Relaxed structures: Zn2SnAs3

The Zn and Sn atoms of Zn2SnAs3 were arranged in different patterns on the sites that they share. All patterns used one cell of 12 atoms with 6 of these sites, and the atoms and the lattice relaxed.

Zn2SnAs3 (Cc), relaxed in PBEsol (VASP):
{"group": "Cc", "cell": {"a": 7.066, "b": 12.206, "c": 7.032, "beta": 109.3}, "sites": [["As", "4a", 0.0956, 0.0846, 0.3655], ["As", "4a", 0.1246, 0.2388, 0.8654], ["As", "4a", 0.1321, 0.4077, 0.3873], ["Sn", "4a", 0.4865, 0.0878, 0.4917], ["Zn", "4a", 0.4876, 0.2518, 0.9999], ["Zn", "4a", 0.4999, 0.4184, 0.5004]]}

Zn2SnAs3 (Cm), Imm2 order, relaxed in PBEsol (VASP):
{"group": "Cm", "cell": {"a": 7.013, "b": 12.28, "c": 4.083, "beta": 125.53}, "sites": [["As", "2a", 0.0279, 0, 0.7785], ["As", "4b", 0.485, 0.1771, 0.7359], ["Sn", "2a", 0.2378, 0.5, 0.9891], ["Zn", "4b", 0.2541, 0.1696, 0.0058]]}

Zn2SnAs3 (Cm), Cm order, relaxed in r2SCAN (VASP):
{"group": "Cm", "cell": {"a": 7.052, "b": 12.221, "c": 7.123, "beta": 109.31}, "sites": [["As", "2a", 0.2051, 0, 0.3755], ["As", "2a", 0.2187, 0.5, 0.8604], ["As", "4b", 0.1923, 0.1576, 0.8602], ["As", "4b", 0.214, 0.3339, 0.3956], ["Sn", "4b", 0.0841, 0.3334, 0.0093], ["Zn", "2a", 0.0711, 0.5, 0.4911], ["Zn", "2a", 0.0878, 0, 0.0175], ["Zn", "4b", 0.083, 0.1644, 0.4908]]}

Zn2SnAs3 (Cm), Cm order, relaxed in PBEsol (VASP):
{"group": "Cm", "cell": {"a": 7.031, "b": 12.186, "c": 7.08, "beta": 109.27}, "sites": [["As", "2a", 0.443, 0, 0.1416], ["As", "2a", 0.4581, 0.5, 0.6226], ["As", "4b", 0.4484, 0.1659, 0.6014], ["As", "4b", 0.4721, 0.3434, 0.1414], ["Sn", "4b", 0.0788, 0.3334, 0.9903], ["Zn", "2a", 0.0756, 0, 0.9812], ["Zn", "2a", 0.0938, 0.5, 0.5105], ["Zn", "4b", 0.0811, 0.1648, 0.5109]]}
